Relaxed structures: TaRu3

One point defect at a time was put into TaRu3: Ru vacancy; Ta vacancy. The perfect cell has 32 atoms. Its lattice was held, and the atoms relaxed.

A neutral Ru vacancy in TaRu3 (Pm-3m), 32-atom cell, relaxed in r2SCAN (VASP):
{"group": "P4/mmm", "cell": {"a": 7.754, "c": 7.754}, "sites": [["Ru", "1b", 0, 0, 0.5], ["Ru", "1c", 0.5, 0.5, 0], ["Ru", "1d", 0.5, 0.5, 0.5], ["Ru", "2e", 0, 0.5, 0.5], ["Ru", "2f", 0, 0.5, 0], ["Ru", "8s", 0, 0.2462, 0.2507], ["Ru", "8t", 0.2499, 0.5, 0.2479], ["Ta", "4j", 0.2479, 0.2479, 0], ["Ta", "4k", 0.253, 0.253, 0.5]]}

A neutral Ta vacancy in TaRu3 (Pm-3m), 32-atom cell, relaxed in r2SCAN (VASP):
{"group": "Pm-3m", "cell": {"a": 7.754}, "sites": [["Ru", "12i", 0, 0.2404, 0.2404], ["Ru", "12j", 0.2511, 0.2511, 0.5], ["Ta", "1b", 0.5, 0.5, 0.5], ["Ta", "3c", 0, 0.5, 0.5], ["Ta", "3d", 0, 0, 0.5]]}
